Relaxed structures: Fe2PtPd

In Fe2PtPd, every Fe atom was replaced by Mn, Co or Ni. Each began in the structure of Fe2PtPd, and the atoms and the lattice relaxed within its symmetry.

Ni2PtPd (Pmmm), spin-polarized, relaxed in PBEsol (GPAW):
{"group": "Pmmm", "cell": {"a": 2.674, "b": 3.576, "c": 5.34}, "sites": [["Ni", "2q", 0, 0, 0.2468], ["Pd", "1h", 0.5, 0.5, 0.5], ["Pt", "1f", 0.5, 0.5, 0]]}
